Relaxed structures: Ba3NiO4

In Ba3NiO4, a fraction x of the Ba atoms was replaced by Sr. Every composition used one cell of 16 atoms with 6 of these sites, and the atoms and the lattice relaxed.

Ba3NiO4 (R-3c), spin-polarized, relaxed in SOGGA (VASP):
{"group": "R-3c", "cell": {"a": 7.715, "c": 16.428}, "sites": [["Ba", "18e", 0, 0.4151, 0.25], ["Ni", "6a", 0, 0, 0.25], ["O", "6b", 0, 0, 0], ["O", "18e", 0, 0.2345, 0.75]]}

Ba2SrNiO4 (C2/c), spin-polarized, relaxed in PBEsol (our DFT code):
{"group": "C2/c", "cell": {"a": 11.559, "b": 7.57, "c": 7.052, "beta": 118.65}, "sites": [["Ba", "8f", 0.2085, 0.4573, 0.1674], ["Ni", "4e", 0, 0.2541, 0.75], ["O", "4d", 0.25, 0.25, 0.5], ["O", "4e", 0, 0.4941, 0.75], ["O", "8f", 0.1076, 0.1305, 0.9892], ["Sr", "4e", 0, 0.1628, 0.25]]}

Ba2SrNiO4 (C2/c), spin-polarized, relaxed in r2SCAN (our DFT code):
{"group": "C2/c", "cell": {"a": 11.671, "b": 7.646, "c": 7.124, "beta": 118.6}, "sites": [["Ba", "8f", 0.209, 0.4578, 0.1686], ["Ni", "4e", 0, 0.2546, 0.75], ["O", "4d", 0.25, 0.25, 0.5], ["O", "4e", 0, 0.4929, 0.75], ["O", "8f", 0.1063, 0.1314, 0.9874], ["Sr", "4e", 0, 0.163, 0.25]]}

Ba2SrNiO4 (C2/c), spin-polarized, relaxed in SOGGA (VASP):
{"group": "C2/c", "cell": {"a": 11.529, "b": 7.555, "c": 7.025, "beta": 118.55}, "sites": [["Ba", "8f", 0.2085, 0.4571, 0.1669], ["Ni", "4e", 0, 0.2542, 0.75], ["O", "4d", 0.25, 0.25, 0.5], ["O", "4e", 0, 0.4945, 0.75], ["O", "8f", 0.1083, 0.1301, 0.9894], ["Sr", "4e", 0, 0.1626, 0.25]]}

Ba2SrNiO4 (C2/c), spin-polarized, relaxed in r2SCAN+rVV10 (our DFT code):
{"group": "C2/c", "cell": {"a": 11.582, "b": 7.62, "c": 7.086, "beta": 118.46}, "sites": [["Ba", "8f", 0.2094, 0.4574, 0.1682], ["Ni", "4e", 0, 0.2546, 0.75], ["O", "4d", 0.25, 0.25, 0.5], ["O", "4e", 0, 0.4934, 0.75], ["O", "8f", 0.1065, 0.131, 0.9879], ["Sr", "4e", 0, 0.1637, 0.25]]}

BaSr2NiO4 (C2/c), spin-polarized, relaxed in r2SCAN (our DFT code):
{"group": "C2/c", "cell": {"a": 11.587, "b": 7.622, "c": 6.765, "beta": 118.19}, "sites": [["Ba", "4e", 0, 0.1689, 0.25], ["Ni", "4e", 0, 0.2454, 0.75], ["O", "4d", 0.25, 0.25, 0.5], ["O", "4e", 0, 0.4821, 0.75], ["O", "8f", 0.1299, 0.132, 0.9865], ["Sr", "8f", 0.2077, 0.457, 0.1639]]}

BaSr2NiO4 (C2/c), spin-polarized, relaxed in SOGGA (VASP):
{"group": "C2/c", "cell": {"a": 11.455, "b": 7.538, "c": 6.704, "beta": 118.19}, "sites": [["Ba", "4e", 0, 0.1668, 0.25], ["Ni", "4e", 0, 0.246, 0.75], ["O", "4d", 0.25, 0.25, 0.5], ["O", "4e", 0, 0.4848, 0.75], ["O", "8f", 0.1302, 0.1313, 0.9886], ["Sr", "8f", 0.2068, 0.4569, 0.1633]]}

BaSr2NiO4 (C2/c), spin-polarized, relaxed in r2SCAN+rVV10 (our DFT code):
{"group": "C2/c", "cell": {"a": 11.513, "b": 7.594, "c": 6.725, "beta": 118.01}, "sites": [["Ba", "4e", 0, 0.1683, 0.25], ["Ni", "4e", 0, 0.2455, 0.75], ["O", "4d", 0.25, 0.25, 0.5], ["O", "4e", 0, 0.4827, 0.75], ["O", "8f", 0.1302, 0.132, 0.9871], ["Sr", "8f", 0.2073, 0.4574, 0.1642]]}

BaSr5Ni2O8 (C2), spin-polarized, relaxed in PBEsol (our DFT code):
{"group": "C2", "cell": {"a": 11.269, "b": 7.472, "c": 6.693, "beta": 118.0}, "sites": [["Ba", "2a", 0, 0.1666, 0], ["Ni", "2a", 0, 0.7538, 0], ["Ni", "2b", 0, 0.2489, 0.5], ["O", "2a", 0, 0.5132, 0], ["O", "2b", 0, 0.4906, 0.5], ["O", "4c", 0.1243, 0.8675, 0.2485], ["O", "4c", 0.1282, 0.1267, 0.7351], ["O", "4c", 0.244, 0.7501, 0.7491], ["Sr", "2b", 0, 0.8349, 0.5], ["Sr", "4c", 0.2065, 0.5433, 0.4146], ["Sr", "4c", 0.2073, 0.4585, 0.9138]]}

BaSr5Ni2O8 (C2), spin-polarized, relaxed in r2SCAN (our DFT code):
{"group": "C2", "cell": {"a": 11.358, "b": 7.541, "c": 6.746, "beta": 117.94}, "sites": [["Ba", "2a", 0, 0.1674, 0], ["Ni", "2a", 0, 0.7537, 0], ["Ni", "2b", 0, 0.2485, 0.5], ["O", "2a", 0, 0.5148, 0], ["O", "2b", 0, 0.4888, 0.5], ["O", "4c", 0.1236, 0.867, 0.2471], ["O", "4c", 0.1277, 0.1274, 0.7336], ["O", "4c", 0.2436, 0.75, 0.7491], ["Sr", "2b", 0, 0.8339, 0.5], ["Sr", "4c", 0.207, 0.5431, 0.4155], ["Sr", "4c", 0.2076, 0.4589, 0.9145]]}

BaSr5Ni2O8 (C2), spin-polarized, relaxed in SOGGA (VASP):
{"group": "C2", "cell": {"a": 11.256, "b": 7.464, "c": 6.688, "beta": 117.96}, "sites": [["Ba", "2a", 0, 0.1661, 0], ["Ni", "2a", 0, 0.7535, 0], ["Ni", "2b", 0, 0.2491, 0.5], ["O", "2a", 0, 0.5126, 0], ["O", "2b", 0, 0.4911, 0.5], ["O", "4c", 0.1242, 0.8677, 0.2484], ["O", "4c", 0.128, 0.1268, 0.7356], ["O", "4c", 0.2444, 0.7501, 0.7492], ["Sr", "2b", 0, 0.8357, 0.5], ["Sr", "4c", 0.2062, 0.5434, 0.4144], ["Sr", "4c", 0.2071, 0.4579, 0.9136]]}

BaSr5Ni2O8 (C2), spin-polarized, relaxed in r2SCAN+rVV10 (our DFT code):
{"group": "C2", "cell": {"a": 11.29, "b": 7.513, "c": 6.708, "beta": 117.77}, "sites": [["Ba", "2a", 0, 0.1674, 0], ["Ni", "2a", 0, 0.754, 0], ["Ni", "2b", 0, 0.2489, 0.5], ["O", "2a", 0, 0.5144, 0], ["O", "2b", 0, 0.4896, 0.5], ["O", "4c", 0.1242, 0.8667, 0.2477], ["O", "4c", 0.1276, 0.1268, 0.7338], ["O", "4c", 0.2437, 0.7501, 0.7491], ["Sr", "2b", 0, 0.8346, 0.5], ["Sr", "4c", 0.2065, 0.5431, 0.4152], ["Sr", "4c", 0.2076, 0.4589, 0.9145]]}

Sr3NiO4 (R-3c), spin-polarized, relaxed in PBEsol (our DFT code):
{"group": "R-3c", "cell": {"a": 7.375, "c": 15.37}, "sites": [["Ni", "6a", 0, 0, 0.25], ["O", "6b", 0, 0, 0], ["O", "18e", 0, 0.2444, 0.75], ["Sr", "18e", 0, 0.4146, 0.25]]}

Sr3NiO4 (R-3c), spin-polarized, relaxed in r2SCAN (our DFT code):
{"group": "R-3c", "cell": {"a": 7.439, "c": 15.475}, "sites": [["Ni", "6a", 0, 0, 0.25], ["O", "6b", 0, 0, 0], ["O", "18e", 0, 0.2431, 0.75], ["Sr", "18e", 0, 0.4153, 0.25]]}

Sr3NiO4 (R-3c), spin-polarized, relaxed in SOGGA (VASP):
{"group": "R-3c", "cell": {"a": 7.374, "c": 15.361}, "sites": [["Ni", "6a", 0, 0, 0.25], ["O", "6b", 0, 0, 0], ["O", "18e", 0, 0.2445, 0.75], ["Sr", "18e", 0, 0.4139, 0.25]]}

Sr3NiO4 (R-3c), spin-polarized, relaxed in r2SCAN+rVV10 (our DFT code):
{"group": "R-3c", "cell": {"a": 7.413, "c": 15.378}, "sites": [["Ni", "6a", 0, 0, 0.25], ["O", "6b", 0, 0, 0], ["O", "18e", 0, 0.2436, 0.75], ["Sr", "18e", 0, 0.415, 0.25]]}
